Trigonal AsSbNP from first principles

AsSbNP was built from InGaNP (P3m1; itself made from InN by substitution) by replacing Ga by Sb, then replacing In by As.

PBE+D3(BJ): plane-wave DFT (VASP), gave the structure

Computing times, on virtual CPUs of a shared server
Method | k-points | One run
PBE+D3(BJ) (VASP) | 13×13×5 | 1.7 min on 1 CPU
r2SCAN (VASP) | 13×13×5 | 5.6 min on 1 CPU
One run is the wall time to compute the 4-atom cell from scratch, at fixed geometry with those k-points, plus any analysis of its bands, orbitals and charges, which differs between methods.

A machine-learned potential finds that this structure, once disturbed, distorts and gains at least 229 meV per atom. The density of states is a broadened average over interpolated bands, and can be 20% or more from the value at the Fermi level itself. The formation energy's elemental references include orthorhombic P. The Fermi velocity is from interpolated bands, which at times puts it 10 to 20% too low.

The crystal is trigonal, P3m1 (No. 156), with a = 3.567 Å, c = 7.349 Å. Its sites are N 1a (0, 0, 0.456); P 1b (1/3, 2/3, 0.811); Sb 1a (0, 0, 0.020); As 1b (1/3, 2/3, 0.474).

Formation energy (eV/atom): PBE+D3(BJ) gives 0.626
Volume per atom (Å³): PBE+D3(BJ) gives 20.24
Density of states at E_F (states/eV per atom): PBE+D3(BJ) gives 0.32
Mean Fermi velocity (10⁵ m/s): PBE+D3(BJ) gives 5.3

It has no band gap in PBE+D3(BJ).

In PBE+D3(BJ) it is unstable against its elements.